Computed properties of Ti2AgAl (P3m1)

This crystal was derived from Ti2CuAl (P3m1; itself made from Ti by substitution) by replacing Cu by Ag.

r2SCAN: meta-GGA DFT, gave the structure
PBEsol: plane-wave DFT, relaxed for itself

Computing times, on virtual CPUs of a shared Intel Xeon (Granite Rapids) server
Method | k-points | One run
r2SCAN | 15×15×4 | 57 s on 1 CPU
PBEsol | 15×15×4 | 44 s on 1 CPU
r2SCAN+SOC | 15×15×4 | 95 s on 4 CPUs
One run is the wall time to compute the 4-atom cell from scratch, at fixed geometry with those k-points, plus any analysis of its bands, orbitals and charges, which differs between methods.

The plasma energy is the unscreened one, from the bands' slopes on the Fermi surface, which was sampled on a fine grid of its own, and not on the k-mesh. It is not the plasmon's energy, which is shifted by transitions between bands. Among metals that have been measured, Drude fits to optical data mostly come within 10% of such values for simple and noble metals. They are up to about 40% lower for transition metals and their compounds, and lower still for strongly correlated ones. The mean over directions is a root mean square, and can be far from the value in any one direction: here the values in the basal plane and along c differ by a factor of up to 3.7. The product ρλ of resistivity and mean free path follows from the Fermi surface alone, which was sampled on a fine grid of its own, and not on the k-mesh. It assumes one mean free path λ for all electrons, and gives neither ρ nor λ by itself. The smaller it is, the less resistivity a thin film's or wire's surfaces add. As a guide to real films it is rough: among metals that have been measured, fits to resistivity against thickness match it for some, and are larger for most, at times tenfold. The mean over directions is a harmonic one, and can be far from the value in any one direction: here the values in the basal plane and along c differ by a factor of up to 9.5.

The crystal is trigonal, P3m1 (No. 156), with a = 2.918 Å, c = 9.109 Å. Its sites are Al 1b (1/3, 2/3, 0.125); Ti 1b (1/3, 2/3, 0.632), 1c (2/3, 1/3, 0.875); Ag 1c (2/3, 1/3, 0.367).

Method | Formation energy (eV/atom) | Volume per atom (Å³) | Drude plasma energy (mean over directions), in eV | Resistivity times mean free path, ρλ (mean over directions), in 10⁻¹⁶ Ω m²
r2SCAN | −0.096 | 16.79 | 2.65 | 24.1
PBEsol | −0.119 | 16.40 | 2.62 | 23.0

It has no band gap in r2SCAN, and the states at the Fermi level are mainly Ti d.

At 0 K, PBEsol finds no imaginary vibration in a supercell of 72 atoms.